Relaxed structures: Ca3Pt4Si2

In Ca3Pt4Si2, one Si atom in 6 was replaced by Ga or As. All runs used one cell of 27 atoms, in which the atoms and the lattice relaxed.

Ca3Pt4Si2 (C2/m), relaxed in r2SCAN+rVV10:
{"group": "C2/m", "cell": {"a": 10.552, "b": 4.238, "c": 8.338, "beta": 108.91}, "sites": [["Ca", "2a", 0, 0, 0], ["Ca", "4i", 0.1252, 0.5, 0.6979], ["Pt", "4i", 0.108, 0, 0.4249], ["Pt", "4i", 0.221, 0.5, 0.0852], ["Si", "4i", 0.1734, 0.5, 0.3393]]}

Ca3Pt4Si2 (C2/m), relaxed in HSE06:
{"group": "C2/m", "cell": {"a": 10.608, "b": 4.278, "c": 8.351, "beta": 108.47}, "sites": [["Ca", "2a", 0, 0, 0], ["Ca", "4i", 0.1248, 0.5, 0.6982], ["Pt", "4i", 0.1096, 0, 0.4243], ["Pt", "4i", 0.2207, 0.5, 0.0885], ["Si", "4i", 0.1751, 0.5, 0.3434]]}

Ca3Pt4Si2 (C2/m), relaxed in HSE12s:
{"group": "C2/m", "cell": {"a": 10.612, "b": 4.277, "c": 8.354, "beta": 108.54}, "sites": [["Ca", "2a", 0, 0, 0], ["Ca", "4i", 0.1247, 0.5, 0.698], ["Pt", "4i", 0.1105, 0, 0.4238], ["Pt", "4i", 0.2205, 0.5, 0.0894], ["Si", "4i", 0.1752, 0.5, 0.3435]]}

Ga substituting for Si in Ca3Pt4Si2 (C2/m), 1 in 6, relaxed in r2SCAN:
27
Lattice="-5.3105 -6.3849 0.0033 -5.3105 6.3849 0.0033 2.7363 0 -7.9532" pbc="T T T"
Pt -0.485 0 -7.3
Pt -5.816 -2.151 -7.247
Pt -5.816 2.151 -7.247
Ca -4.717 -4.265 -5.564
Ca -4.717 4.265 -5.564
Ca -4.73 0 -5.543
Si -1.657 0 -5.288
Si -6.953 -2.12 -5.209
Si -6.953 2.12 -5.209
Pt -7.938 0 -4.662
Pt -2.544 -2.12 -4.557
Pt -2.544 2.12 -4.557
Pt -5.243 -2.221 -3.417
Pt -0.026 0 -3.391
Pt -5.243 2.221 -3.417
Si -0.914 -2.121 -2.664
Ga -6.187 0 -2.66
Si -0.914 2.121 -2.664
Ca -3.136 -4.304 -2.409
Ca -3.136 0 -2.409
Ca -3.136 4.304 -2.409
Pt -2.133 -2.148 -0.681
Pt -2.133 2.148 -0.681
Pt -7.493 0 -0.575
Ca -5.326 -2.129 -0.009
Ca -0.024 0 -0.008
Ca -5.326 2.129 -0.009

Ga substituting for Si in Ca3Pt4Si2 (C2/m), 1 in 6, relaxed in PBEsol:
27
Lattice="-5.2629 -6.3747 -0.0043 -5.2629 6.3747 -0.0043 2.7003 0 -7.8598" pbc="T T T"
Pt -5.765 -2.151 -7.174
Pt -0.485 0 -7.216
Pt -5.765 2.151 -7.174
Ca -4.681 -4.263 -5.517
Ca -4.697 0 -5.489
Ca -4.681 4.263 -5.517
Si -1.64 0 -5.192
Si -6.891 -2.118 -5.133
Si -6.891 2.118 -5.133
Pt -7.902 0 -4.606
Pt -2.575 -2.119 -4.516
Pt -2.575 2.119 -4.516
Pt -5.162 -2.214 -3.386
Pt 0.031 0 -3.352
Pt -5.162 2.214 -3.386
Si -0.918 -2.112 -2.673
Ga -6.144 0 -2.655
Si -0.918 2.112 -2.673
Ca -3.109 -4.292 -2.375
Ca -3.111 0 -2.383
Ca -3.109 4.292 -2.375
Pt -2.126 -2.14 -0.682
Pt -2.126 2.14 -0.682
Pt -7.442 0 -0.569
Ca -5.281 -2.124 -0.021
Ca -0.026 0 -0.012
Ca -5.281 2.124 -0.021

Ga substituting for Si in Ca3Pt4Si2 (C2/m), 1 in 6, relaxed in r2SCAN+rVV10:
27
Lattice="-5.2823 -6.3749 0.0106 -5.2823 6.3749 0.0106 2.7326 0 -7.9035" pbc="T T T"
Pt -0.469 0 -7.255
Pt -5.776 -2.146 -7.193
Pt -5.776 2.146 -7.193
Ca -4.687 -4.255 -5.522
Ca -4.701 0 -5.5
Ca -4.687 4.255 -5.522
Si -1.645 0 -5.251
Si -6.913 -2.114 -5.158
Si -6.913 2.114 -5.158
Pt -7.909 0 -4.618
Pt -2.537 -2.117 -4.527
Pt -2.537 2.117 -4.527
Pt -5.192 -2.213 -3.381
Pt -0.008 0 -3.369
Pt -5.192 2.213 -3.381
Si -0.901 -2.119 -2.648
Ga -6.149 0 -2.64
Si -0.901 2.119 -2.648
Ca -3.112 -4.298 -2.386
Ca -3.114 0 -2.388
Ca -3.112 4.298 -2.386
Pt -2.123 -2.145 -0.671
Pt -2.123 2.145 -0.671
Pt -7.451 0 -0.559
Ca -5.298 -2.125 -0.003
Ca -0.025 0 -0.008
Ca -5.298 2.125 -0.003

Ga substituting for Si in Ca3Pt4Si2 (C2/m), 1 in 6, relaxed in HSE06:
27
Lattice="-5.3213 -6.4339 -0.0181 -5.3213 6.4339 -0.0181 2.7097 0 -7.9236" pbc="T T T"
Pt -0.513 0 -7.272
Pt -5.876 -2.182 -7.215
Pt -5.876 2.182 -7.215
Ca -4.731 -4.316 -5.572
Ca -4.775 0 -5.558
Ca -4.731 4.316 -5.572
Si -1.69 0 -5.272
Si -6.976 -2.16 -5.162
Si -6.976 2.16 -5.162
Pt -7.918 0 -4.693
Pt -2.588 -2.126 -4.57
Pt -2.588 2.126 -4.57
Pt -5.233 -2.23 -3.423
Pt -0.08 0 -3.381
Pt -5.233 2.23 -3.423
Si -0.939 -2.162 -2.719
Ga -6.203 0 -2.68
Si -0.939 2.162 -2.719
Ca -3.167 -4.356 -2.412
Ca -3.13 0 -2.41
Ca -3.167 4.356 -2.412
Pt -2.133 -2.18 -0.725
Pt -2.133 2.18 -0.725
Pt -7.529 0 -0.6
Ca -5.341 -2.14 -0.036
Ca -0.031 0 -0.02
Ca -5.341 2.14 -0.036

Ga substituting for Si in Ca3Pt4Si2 (C2/m), 1 in 6, relaxed in HSE12s:
27
Lattice="-5.3323 -6.4258 -0.0098 -5.3323 6.4258 -0.0098 2.7279 0 -7.929" pbc="T T T"
Pt -0.497 0 -7.281
Pt -5.888 -2.186 -7.194
Pt -5.888 2.186 -7.194
Ca -4.721 -4.321 -5.559
Ca -4.788 0 -5.554
Ca -4.721 4.321 -5.559
Si -1.7 0 -5.307
Si -6.974 -2.175 -5.14
Si -6.974 2.175 -5.14
Pt -7.876 0 -4.691
Pt -2.581 -2.115 -4.573
Pt -2.581 2.115 -4.573
Pt -5.227 -2.221 -3.409
Pt -0.146 0 -3.381
Pt -5.227 2.221 -3.409
Si -0.946 -2.185 -2.722
Si -0.946 2.185 -2.722
Ga -6.202 0 -2.65
Ca -3.183 -4.366 -2.411
Ca -3.12 0 -2.402
Ca -3.183 4.366 -2.411
Pt -2.128 -2.189 -0.73
Pt -2.128 2.189 -0.73
Pt -7.546 0 -0.588
Ca -5.352 -2.135 -0.028
Ca -0.03 0 -0.018
Ca -5.352 2.135 -0.028

As substituting for Si in Ca3Pt4Si2 (C2/m), 1 in 6, relaxed in r2SCAN:
27
Lattice="-5.2975 -6.3699 0.0421 -5.2975 6.3699 0.0421 2.7886 0 -8.0221" pbc="T T T"
Ca -2.519 -2.12 -7.971
Ca 2.772 0 -7.992
Ca -2.519 2.12 -7.971
Pt -0.408 0 -7.377
Pt -5.723 -2.167 -7.257
Pt -5.723 2.167 -7.257
Ca -4.646 -4.32 -5.54
Ca -4.717 0 -5.53
Ca -4.646 4.32 -5.54
Si -1.672 0 -5.409
Si -6.869 -2.189 -5.236
Si -6.869 2.189 -5.236
Pt -7.697 0 -4.654
Pt -2.529 -2.098 -4.566
Pt -2.529 2.098 -4.566
Pt -5.188 -2.225 -3.396
Pt -0.223 0 -3.403
Pt -5.188 2.225 -3.396
Si -0.917 -2.167 -2.66
Si -0.917 2.167 -2.66
As -6.076 0 -2.505
Ca -3.11 -4.366 -2.443
Ca -3.123 0 -2.383
Ca -3.11 4.366 -2.443
Pt -2.136 -2.167 -0.677
Pt -2.136 2.167 -0.677
Pt -7.489 0 -0.49

As substituting for Si in Ca3Pt4Si2 (C2/m), 1 in 6, relaxed in PBEsol:
27
Lattice="-5.2358 -6.3643 0.0099 -5.2358 6.3643 0.0099 2.7083 0 -7.914" pbc="T T T"
Ca -2.536 -2.12 -7.896
Ca 2.691 0 -7.887
Ca -2.536 2.12 -7.896
Pt -0.452 0 -7.279
Pt -5.688 -2.156 -7.215
Pt -5.688 2.156 -7.215
Ca -4.646 -4.284 -5.527
Ca -4.686 0 -5.493
Ca -4.646 4.284 -5.527
Si -1.643 0 -5.264
Si -6.845 -2.143 -5.199
Si -6.845 2.143 -5.199
Pt -7.775 0 -4.594
Pt -2.561 -2.11 -4.535
Pt -2.561 2.11 -4.535
Pt -5.153 -2.215 -3.391
Pt -0.02 0 -3.37
Pt -5.153 2.215 -3.391
Si -0.908 -2.119 -2.679
Si -0.908 2.119 -2.679
As -6.059 0 -2.575
Ca -3.077 -4.311 -2.403
Ca -3.096 0 -2.389
Ca -3.077 4.311 -2.403
Pt -2.122 -2.141 -0.687
Pt -2.122 2.141 -0.687
Pt -7.399 0 -0.538

As substituting for Si in Ca3Pt4Si2 (C2/m), 1 in 6, relaxed in r2SCAN+rVV10:
27
Lattice="-5.26 -6.3645 0.0343 -5.26 6.3645 0.0343 2.7575 0 -7.9606" pbc="T T T"
Ca -2.513 -2.117 -7.921
Ca 2.739 0 -7.932
Ca -2.513 2.117 -7.921
Pt -0.422 0 -7.322
Pt -5.692 -2.16 -7.217
Pt -5.692 2.16 -7.217
Ca -4.635 -4.299 -5.518
Ca -4.694 0 -5.489
Ca -4.635 4.299 -5.518
Si -1.654 0 -5.336
Si -6.846 -2.163 -5.202
Si -6.846 2.163 -5.202
Pt -7.733 0 -4.613
Pt -2.532 -2.102 -4.543
Pt -2.532 2.102 -4.543
Pt -5.156 -2.221 -3.375
Pt -0.111 0 -3.381
Pt -5.156 2.221 -3.375
Si -0.898 -2.142 -2.656
Si -0.898 2.142 -2.656
As -6.043 0 -2.514
Ca -3.08 -4.343 -2.417
Ca -3.093 0 -2.382
Ca -3.08 4.343 -2.417
Pt -2.125 -2.156 -0.678
Pt -2.125 2.156 -0.678
Pt -7.431 0 -0.494

As substituting for Si in Ca3Pt4Si2 (C2/m), 1 in 6, relaxed in HSE06:
27
Lattice="-5.3054 -6.412 0.0274 -5.3054 6.412 0.0274 2.7706 0 -7.999" pbc="T T T"
Ca -2.546 -2.133 -7.966
Ca 2.759 0 -7.973
Ca -2.546 2.133 -7.966
Pt -0.424 0 -7.352
Pt -5.757 -2.18 -7.232
Pt -5.757 2.18 -7.232
Ca -4.661 -4.346 -5.539
Ca -4.739 0 -5.54
Ca -4.661 4.346 -5.539
Si -1.693 0 -5.401
Si -6.891 -2.207 -5.207
Si -6.891 2.207 -5.207
Pt -7.701 0 -4.675
Pt -2.531 -2.106 -4.566
Pt -2.531 2.106 -4.566
Pt -5.2 -2.228 -3.389
Pt -0.282 0 -3.396
Pt -5.2 2.228 -3.389
Si -0.931 -2.199 -2.684
Si -0.931 2.199 -2.684
As -6.101 0 -2.561
Ca -3.131 -4.403 -2.444
Ca -3.136 0 -2.383
Ca -3.131 4.403 -2.444
Pt -2.141 -2.189 -0.701
Pt -2.141 2.189 -0.701
Pt -7.486 0 -0.534

As substituting for Si in Ca3Pt4Si2 (C2/m), 1 in 6, relaxed in HSE12s:
27
Lattice="-5.3064 -6.4207 0.0242 -5.3064 6.4207 0.0242 2.7665 0 -7.9813" pbc="T T T"
Ca -2.551 -2.137 -7.952
Ca 2.756 0 -7.955
Ca -2.551 2.137 -7.952
Pt -0.438 0 -7.323
Pt -5.766 -2.184 -7.214
Pt -5.766 2.184 -7.214
Ca -4.667 -4.353 -5.531
Ca -4.744 0 -5.534
Ca -4.667 4.353 -5.531
Si -1.693 0 -5.37
Si -6.896 -2.211 -5.195
Si -6.896 2.211 -5.195
Pt -7.697 0 -4.669
Pt -2.538 -2.112 -4.568
Pt -2.538 2.112 -4.568
Pt -5.216 -2.229 -3.381
Pt -0.266 0 -3.377
Pt -5.216 2.229 -3.381
Si -0.934 -2.199 -2.695
Si -0.934 2.199 -2.695
As -6.102 0 -2.565
Ca -3.132 -4.404 -2.437
Ca -3.132 0 -2.383
Ca -3.132 4.404 -2.437
Pt -2.136 -2.189 -0.712
Pt -2.136 2.189 -0.712
Pt -7.479 0 -0.545
